Orthorhombic KScZr2O6 from first principles

KScZr2O6 was modelled from KScTi2O6 (Pmm2; itself made from BaTiO3 by substitution) by replacing Ti by Zr.

How was it computed?
PBE: plane-wave DFT (VASP), gave the structure
MACE-MPA-0: machine-learned potential, relaxed for itself

Computing times, on virtual CPUs of a shared server
Method | k-points | One run
PBE (VASP) | 7×3×5 | 5 min on 1 CPU
MACE-MPA-0 | n/a | under 1 s on 1 CPU
One run is the wall time to compute the 10-atom cell from scratch, at fixed geometry with those k-points, plus any analysis of its bands, orbitals and charges, which differs between methods.

A machine-learned potential finds that this structure, once disturbed, distorts and gains at least 62 meV per atom.

Where are the atoms?
The crystal is orthorhombic (Pmm2). Its primitive cell in extended XYZ format, in Å:
10
Lattice="3.6866 0 0 0 7.979 0 0 0 5.0502" pbc="T T T"
O 1.843 6.143 0.182
O 0 0 0.183
O 0 6.541 2.48
O 1.843 1.836 0.182
O 0 3.989 4.275
O 0 1.438 2.48
K 1.843 3.989 1.832
Sc 1.843 0 1.315
Zr 0 6.039 4.343
Zr 0 1.94 4.343

Zr has 5 O at 1.93 to 2.13 Å; Sc has 8 O at 2.16 to 2.61 Å.

What does the calculation predict?
Property | PBE | MACE-MPA-0
Band gap (eV) | 3.66 | n/a
Formation energy (eV/atom) | −3.050 | −3.140
Volume per atom (Å³) | 14.86 | 14.91
Harmonic-mean electron mass (m_e) | 0.831 | n/a

In PBE the gap is indirect; the valence edge is mainly O p.

What is known of its stability?
At 0 K, MACE-MPA-0 finds it unstable, with imaginary vibration at the zone centre (down to 166i cm⁻¹).